Relaxed structures: Ti4WRu3

Films of Ti4WRu3 with (110) faces were cut to different thicknesses. Each has the bulk's composition, and bare surfaces. The in-plane lattice was held at the bulk's, and all atoms relaxed.

The (110) surface of Ti4WRu3 (P4/mmm), 4.3 Å film, relaxed in r2SCAN:
16
Lattice="12.4938 0 0 0 4.351 0 0 0 15.1603" pbc="T T F"
Ti 1.852 2.175 6.433
Ti 10.642 2.175 6.433
Ti 4.773 2.175 6.515
Ti 7.721 2.175 6.515
Ru 3.191 0 6.64
Ru 6.247 0 6.631
Ru 9.302 0 6.64
W 0 0 6.906
W 0 2.175 8.254
Ru 3.191 2.175 8.52
Ru 6.247 2.175 8.529
Ru 9.302 2.175 8.52
Ti 4.773 0 8.645
Ti 7.721 0 8.645
Ti 1.852 0 8.727
Ti 10.642 0 8.727

The (110) surface of Ti4WRu3 (P4/mmm), 4.3 Å film, relaxed in PBEsol:
16
Lattice="12.4002 0 0 0 4.3233 0 0 0 15.1603" pbc="T T F"
Ti 1.815 2.162 6.426
Ti 10.585 2.162 6.426
Ti 4.73 2.162 6.523
Ti 7.67 2.162 6.523
Ru 6.2 0 6.635
Ru 3.156 0 6.652
Ru 9.244 0 6.652
W 0 0 6.899
W 0 2.162 8.262
Ru 3.156 2.162 8.508
Ru 6.2 2.162 8.526
Ru 9.244 2.162 8.508
Ti 4.73 0 8.638
Ti 7.67 0 8.638
Ti 1.815 0 8.735
Ti 10.585 0 8.735

The (110) surface of Ti4WRu3 (P4/mmm), 4.3 Å film, relaxed in r2SCAN+rVV10:
16
Lattice="12.4621 0 0 0 4.3396 0 0 0 15.1603" pbc="T T F"
Ti 1.841 2.17 6.426
Ti 10.621 2.17 6.426
Ti 4.759 2.17 6.512
Ti 7.703 2.17 6.512
Ru 3.179 0 6.642
Ru 6.231 0 6.631
Ru 9.283 0 6.642
W 0 0 6.903
W 0 2.17 8.257
Ru 3.179 2.17 8.518
Ru 6.231 2.17 8.529
Ru 9.283 2.17 8.518
Ti 4.759 0 8.649
Ti 7.703 0 8.649
Ti 1.841 0 8.734
Ti 10.621 0 8.734

The (110) surface of Ti4WRu3 (P4/mmm), 6.5 Å film, relaxed in r2SCAN:
24
Lattice="12.4938 0 0 0 4.351 0 0 0 17.3206" pbc="T T F"
W 0 0 6.435
Ti 1.603 2.175 6.515
Ti 4.685 2.175 6.515
Ti 7.809 2.175 6.515
Ti 10.891 2.175 6.515
Ru 3.105 0 6.609
Ru 6.247 0 6.629
Ru 9.389 0 6.609
Ti 1.623 0 8.66
Ti 4.724 0 8.66
Ti 7.769 0 8.66
Ti 10.871 0 8.66
W 0 2.175 8.66
Ru 3.191 2.175 8.66
Ru 6.247 2.175 8.66
Ru 9.302 2.175 8.66
Ru 3.105 0 10.711
Ru 6.247 0 10.692
Ru 9.389 0 10.711
Ti 1.603 2.175 10.806
Ti 4.685 2.175 10.806
Ti 7.809 2.175 10.806
Ti 10.891 2.175 10.806
W 0 0 10.885

The (110) surface of Ti4WRu3 (P4/mmm), 6.5 Å film, relaxed in PBEsol:
24
Lattice="12.4002 0 0 0 4.3233 0 0 0 17.3206" pbc="T T F"
W 0 0 6.499
Ti 1.613 2.162 6.518
Ti 4.662 2.162 6.516
Ti 7.738 2.162 6.516
Ti 10.787 2.162 6.518
Ru 3.094 0 6.623
Ru 6.2 0 6.638
Ru 9.307 0 6.623
Ti 1.615 0 8.66
Ti 4.688 0 8.66
Ti 7.712 0 8.66
Ti 10.785 0 8.66
W 0 2.162 8.66
Ru 3.165 2.162 8.66
Ru 6.2 2.162 8.66
Ru 9.235 2.162 8.66
Ru 3.094 0 10.698
Ru 6.2 0 10.683
Ru 9.307 0 10.698
W 0 0 10.822
Ti 1.613 2.162 10.803
Ti 4.662 2.162 10.805
Ti 7.738 2.162 10.805
Ti 10.787 2.162 10.803

The (110) surface of Ti4WRu3 (P4/mmm), 6.5 Å film, relaxed in r2SCAN+rVV10:
24
Lattice="12.4621 0 0 0 4.3396 0 0 0 17.3206" pbc="T T F"
W 0 0 6.446
Ti 1.603 2.17 6.514
Ti 4.676 2.17 6.512
Ti 7.787 2.17 6.512
Ti 10.859 2.17 6.514
Ru 3.101 0 6.611
Ru 6.231 0 6.631
Ru 9.362 0 6.611
Ti 1.619 0 8.66
Ti 4.712 0 8.66
Ti 7.75 0 8.66
Ti 10.843 0 8.66
W 0 2.17 8.66
Ru 3.182 2.17 8.66
Ru 6.231 2.17 8.66
Ru 9.28 2.17 8.66
Ru 3.101 0 10.71
Ru 6.231 0 10.69
Ru 9.362 0 10.71
Ti 1.603 2.17 10.807
Ti 4.676 2.17 10.809
Ti 7.787 2.17 10.809
Ti 10.859 2.17 10.807
W 0 0 10.875

The (110) surface of Ti4WRu3 (P4/mmm), 8.6 Å film, relaxed in r2SCAN:
32
Lattice="12.4938 0 0 0 4.351 0 0 0 19.4809" pbc="T T F"
W 0 0 6.476
Ti 1.64 2.175 6.523
Ti 4.7 2.175 6.497
Ti 7.794 2.175 6.497
Ti 10.854 2.175 6.523
Ru 3.124 0 6.607
Ru 6.247 0 6.637
Ru 9.37 0 6.607
Ti 1.631 0 8.646
Ti 4.716 0 8.636
Ti 7.777 0 8.636
Ti 10.863 0 8.646
W 0 2.175 8.635
Ru 3.187 2.175 8.655
Ru 6.247 2.175 8.665
Ru 9.307 2.175 8.655
W 0 0 10.846
Ru 3.187 0 10.826
Ru 6.247 0 10.816
Ru 9.307 0 10.826
Ti 1.631 2.175 10.835
Ti 4.716 2.175 10.844
Ti 7.777 2.175 10.844
Ti 10.863 2.175 10.835
Ru 6.247 2.175 12.844
Ru 3.124 2.175 12.874
Ru 9.37 2.175 12.874
Ti 1.64 0 12.958
Ti 4.7 0 12.984
Ti 7.794 0 12.984
Ti 10.854 0 12.958
W 0 2.175 13.005

The (110) surface of Ti4WRu3 (P4/mmm), 8.6 Å film, relaxed in PBEsol:
32
Lattice="12.4002 0 0 0 4.3233 0 0 0 19.4809" pbc="T T F"
W 0 0 6.51
Ti 1.629 2.162 6.535
Ti 4.668 2.162 6.511
Ti 7.732 2.162 6.511
Ti 10.771 2.162 6.535
Ru 3.097 0 6.63
Ru 9.304 0 6.63
Ru 6.2 0 6.654
Ti 4.68 0 8.644
Ti 7.72 0 8.644
W 0 2.162 8.639
Ti 1.615 0 8.655
Ti 10.786 0 8.655
Ru 3.159 2.162 8.66
Ru 6.2 2.162 8.669
Ru 9.241 2.162 8.66
W 0 0 10.842
Ru 3.159 0 10.821
Ru 6.2 0 10.812
Ru 9.241 0 10.821
Ti 1.615 2.162 10.826
Ti 4.68 2.162 10.837
Ti 7.72 2.162 10.837
Ti 10.786 2.162 10.826
Ru 6.2 2.162 12.827
Ti 1.629 0 12.946
Ti 10.771 0 12.946
Ru 3.097 2.162 12.851
Ru 9.304 2.162 12.851
Ti 4.668 0 12.97
Ti 7.732 0 12.97
W 0 2.162 12.971

The (110) surface of Ti4WRu3 (P4/mmm), 8.6 Å film, relaxed in r2SCAN+rVV10:
32
Lattice="12.4621 0 0 0 4.3396 0 0 0 19.4809" pbc="T T F"
W 0 0 6.48
Ti 1.634 2.17 6.522
Ti 4.688 2.17 6.497
Ti 7.774 2.17 6.497
Ti 10.828 2.17 6.522
Ru 3.116 0 6.611
Ru 6.231 0 6.642
Ru 9.346 0 6.611
Ti 1.626 0 8.649
Ti 4.703 0 8.64
Ti 7.759 0 8.64
Ti 10.836 0 8.649
W 0 2.17 8.637
Ru 3.177 2.17 8.658
Ru 6.231 2.17 8.667
Ru 9.285 2.17 8.658
W 0 0 10.844
Ru 3.177 0 10.823
Ru 6.231 0 10.814
Ru 9.285 0 10.823
Ti 1.626 2.17 10.832
Ti 4.703 2.17 10.841
Ti 7.759 2.17 10.841
Ti 10.836 2.17 10.832
Ru 6.231 2.17 12.839
Ru 3.116 2.17 12.869
Ru 9.346 2.17 12.869
Ti 1.634 0 12.958
Ti 4.688 0 12.983
Ti 7.774 0 12.983
Ti 10.828 0 12.958
W 0 2.17 13.001

The (110) surface of Ti4WRu3 (P4/mmm), 10.8 Å film, relaxed in r2SCAN:
40
Lattice="12.4938 0 0 0 4.351 0 0 0 21.6412" pbc="T T F"
Ti 1.671 2.175 6.495
Ti 4.715 2.175 6.476
Ti 7.779 2.175 6.476
Ti 10.823 2.175 6.495
W 0 0 6.574
Ru 3.149 0 6.608
Ru 6.247 0 6.641
Ru 9.345 0 6.608
Ti 4.72 0 8.635
Ti 7.774 0 8.635
W 0 2.175 8.594
Ru 3.192 2.175 8.647
Ru 9.302 2.175 8.647
Ti 1.653 0 8.654
Ti 10.841 0 8.654
Ru 6.247 2.175 8.665
W 0 0 10.821
Ru 3.19 0 10.821
Ru 6.247 0 10.821
Ru 9.304 0 10.821
Ti 1.624 2.175 10.821
Ti 4.707 2.175 10.821
Ti 7.787 2.175 10.821
Ti 10.869 2.175 10.821
Ti 1.653 0 12.987
Ti 4.72 0 13.006
Ti 7.774 0 13.006
Ti 10.841 0 12.987
W 0 2.175 13.047
Ru 3.192 2.175 12.995
Ru 6.247 2.175 12.976
Ru 9.302 2.175 12.995
Ru 3.149 0 15.033
Ru 6.247 0 15
Ru 9.345 0 15.033
W 0 0 15.067
Ti 1.671 2.175 15.146
Ti 10.823 2.175 15.146
Ti 4.715 2.175 15.165
Ti 7.779 2.175 15.165

The (110) surface of Ti4WRu3 (P4/mmm), 10.8 Å film, relaxed in PBEsol:
40
Lattice="12.4002 0 0 0 4.3233 0 0 0 21.6412" pbc="T T F"
Ti 1.65 2.162 6.517
Ti 4.677 2.162 6.502
Ti 7.723 2.162 6.502
Ti 10.75 2.162 6.517
W 0 0 6.586
Ru 3.121 0 6.636
Ru 9.279 0 6.636
Ru 6.2 0 6.668
W 0 2.162 8.612
Ti 1.631 0 8.665
Ti 4.682 0 8.65
Ti 7.719 0 8.65
Ti 10.77 0 8.665
Ru 3.162 2.162 8.658
Ru 6.2 2.162 8.675
Ru 9.238 2.162 8.658
W 0 0 10.821
Ru 3.16 0 10.821
Ru 6.2 0 10.821
Ru 9.24 0 10.821
Ti 1.611 2.162 10.821
Ti 4.671 2.162 10.821
Ti 7.729 2.162 10.821
Ti 10.789 2.162 10.821
Ti 1.631 0 12.976
Ti 4.682 0 12.991
Ti 7.719 0 12.991
Ti 10.77 0 12.976
W 0 2.162 13.03
Ru 3.162 2.162 12.984
Ru 6.2 2.162 12.966
Ru 9.238 2.162 12.984
Ru 3.121 0 15.005
Ru 6.2 0 14.974
Ru 9.279 0 15.005
W 0 0 15.055
Ti 1.65 2.162 15.124
Ti 4.677 2.162 15.139
Ti 7.723 2.162 15.139
Ti 10.75 2.162 15.124

The (110) surface of Ti4WRu3 (P4/mmm), 10.8 Å film, relaxed in r2SCAN+rVV10:
40
Lattice="12.4621 0 0 0 4.3396 0 0 0 21.6412" pbc="T T F"
Ti 1.669 2.17 6.495
Ti 4.703 2.17 6.478
Ti 7.759 2.17 6.478
Ti 10.793 2.17 6.495
W 0 0 6.585
Ru 3.142 0 6.615
Ru 6.231 0 6.648
Ru 9.32 0 6.615
Ti 4.708 0 8.641
Ti 7.754 0 8.641
W 0 2.17 8.595
Ti 1.649 0 8.661
Ti 10.813 0 8.661
Ru 3.183 2.17 8.653
Ru 6.231 2.17 8.67
Ru 9.279 2.17 8.653
W 0 0 10.821
Ru 3.181 0 10.821
Ru 6.231 0 10.821
Ru 9.281 0 10.821
Ti 1.621 2.17 10.821
Ti 4.695 2.17 10.821
Ti 7.767 2.17 10.821
Ti 10.841 2.17 10.821
Ti 1.649 0 12.981
Ti 4.708 0 13
Ti 7.754 0 13
Ti 10.813 0 12.981
W 0 2.17 13.046
Ru 3.183 2.17 12.989
Ru 6.231 2.17 12.971
Ru 9.279 2.17 12.989
Ru 3.142 0 15.026
Ru 6.231 0 14.993
Ru 9.32 0 15.026
W 0 0 15.056
Ti 1.669 2.17 15.146
Ti 10.793 2.17 15.146
Ti 4.703 2.17 15.163
Ti 7.759 2.17 15.163
